Relaxed structures: Au5In3

One point defect at a time was put into Au5In3: In vacancy (9-fold site); H interstitial. The perfect cell has 32 atoms. Its lattice was held, and the atoms relaxed.

Au5In3 (Cmcm), relaxed in r2SCAN:
{"group": "Cmcm", "cell": {"a": 8.088, "b": 7.548, "c": 10.729}, "sites": [["Au", "4c", 0, 0.0906, 0.25], ["Au", "8f", 0, 0.31, 0.0212], ["Au", "8g", 0.1896, 0.4097, 0.25], ["In", "4c", 0, 0.2765, 0.75], ["In", "8e", 0.1949, 0, 0]]}

Au5In3 (Cmcm), relaxed in PBEsol:
{"group": "Cmcm", "cell": {"a": 8.093, "b": 7.494, "c": 10.461}, "sites": [["Au", "4c", 0, 0.0831, 0.25], ["Au", "8f", 0, 0.3138, 0.0252], ["Au", "8g", 0.1938, 0.3989, 0.25], ["In", "4c", 0, 0.2886, 0.75], ["In", "8e", 0.1928, 0, 0]]}

A neutral In vacancy (9-fold site) in Au5In3 (Cmcm), 32-atom cell, relaxed in r2SCAN:
{"group": "C2", "cell": {"a": 22.746, "b": 8.088, "c": 7.548, "beta": 109.38}, "sites": [["Au", "4c", 0.0113, 0.5021, 0.8275], ["Au", "4c", 0.0142, 0.9986, 0.3278], ["Au", "4c", 0.1213, 0.3091, 0.0304], ["Au", "4c", 0.1215, 0.9983, 0.2083], ["Au", "4c", 0.1236, 0.4951, 0.7141], ["Au", "4c", 0.1249, 0.1895, 0.5253], ["Au", "4c", 0.1259, 0.6884, 0.0331], ["Au", "4c", 0.1272, 0.8058, 0.5393], ["Au", "4c", 0.2385, 0.9977, 0.5492], ["Au", "4c", 0.2419, 0.5014, 0.0506], ["In", "2a", 0, 0.8252, 0], ["In", "2b", 0, 0.3053, 0.5], ["In", "2b", 0, 0.6952, 0.5], ["In", "4c", 0.1188, 0.0054, 0.8396], ["In", "4c", 0.1227, 0.4986, 0.3422], ["In", "4c", 0.2457, 0.1946, 0.2461], ["In", "4c", 0.2496, 0.3054, 0.7502]]}

A neutral In vacancy (9-fold site) in Au5In3 (Cmcm), 32-atom cell, relaxed in PBEsol:
{"group": "C2", "cell": {"a": 22.224, "b": 8.093, "c": 7.494, "beta": 109.71}, "sites": [["Au", "4c", 0.0129, 0.5016, 0.8318], ["Au", "4c", 0.0151, 0.9981, 0.3315], ["Au", "4c", 0.122, 0.306, 0.0229], ["Au", "4c", 0.1228, 0.9983, 0.2039], ["Au", "4c", 0.1235, 0.4958, 0.7071], ["Au", "4c", 0.1252, 0.1934, 0.5155], ["Au", "4c", 0.1257, 0.6925, 0.0225], ["Au", "4c", 0.1269, 0.8039, 0.5295], ["Au", "4c", 0.2379, 0.9975, 0.5522], ["Au", "4c", 0.2392, 0.4994, 0.0513], ["In", "2a", 0, 0.8275, 0], ["In", "2b", 0, 0.3058, 0.5], ["In", "2b", 0, 0.6926, 0.5], ["In", "4c", 0.1206, 0.0065, 0.8319], ["In", "4c", 0.1228, 0.4998, 0.3321], ["In", "4c", 0.2469, 0.1913, 0.2473], ["In", "4c", 0.2496, 0.3063, 0.7501]]}

A neutral H interstitial in Au5In3 (Cmcm), 32-atom cell, relaxed in r2SCAN:
33
Lattice="0 7.5477 0 -8.0876 0 0 4.0438 -3.7739 10.7287" pbc="T T T"
In -6.499 0.046 0.033
In -2.45 3.811 0.018
Au -8.047 2.402 0.1
Au -3.997 6.161 0.089
Au -5.504 -0.657 2.607
Au -2.475 -0.574 2.551
Au 0.073 0.754 2.59
In -4.052 1.763 2.635
Au -1.462 3.117 2.602
Au -6.518 3.2 2.643
Au -3.97 4.528 2.612
In -0.009 5.537 2.565
Au -3.998 -1.377 5.103
Au 0.05 2.385 5.107
In 1.601 0.038 5.192
In -1.57 0.09 5.24
In -2.449 3.817 5.186
In -5.621 3.881 5.345
Au -0.013 5.289 5.438
Au -4.044 1.51 5.499
In -3.649 -1.659 7.965
H 1.873 -1.136 7.964
Au -0.761 -0.927 7.958
Au 2.602 0.445 7.97
Au -2.53 1.133 7.969
In 0.263 1.887 7.961
Au -4.49 3.143 7.965
Au -1.654 3.91 7.976
Au 1.264 4.631 7.962
Au -4.053 1.513 10.433
Au -0.022 -2.258 10.485
In 2.461 -3.661 10.578
In -1.574 0.093 10.681

A neutral H interstitial in Au5In3 (Cmcm), 32-atom cell, relaxed in PBEsol:
33
Lattice="0 7.4938 0 -8.0931 0 0 4.0465 -3.7469 10.461" pbc="T T T"
In -6.544 0.052 0.004
Au 0.032 2.43 0.135
Au -4.018 6.155 0.114
Au -5.563 -0.71 2.535
Au -2.499 -0.621 2.495
Au 0.038 0.71 2.524
Au -1.518 3.038 2.544
Au -4.008 4.456 2.547
In -0.044 5.442 2.499
In -4.09 1.696 2.572
Au -6.544 3.126 2.57
Au -4.01 -1.326 4.938
Au 0.032 2.4 4.954
In 1.56 0.031 5.081
In -1.575 0.106 5.112
In -2.495 3.79 5.082
In -5.628 3.874 5.184
Au -0.049 5.221 5.332
Au -4.081 1.48 5.399
In -3.578 -1.606 7.767
H 1.895 -1.129 7.766
Au -0.644 -0.863 7.76
Au 2.651 0.454 7.77
Au -2.465 1.153 7.768
In 0.325 1.894 7.764
Au -4.396 3.166 7.763
Au -1.565 3.931 7.775
Au 1.338 4.596 7.765
Au -4.084 1.49 10.134
Au -0.052 -2.265 10.197
In 2.463 -3.612 10.343
In -1.577 0.112 10.415
In 1.558 0.038 10.459
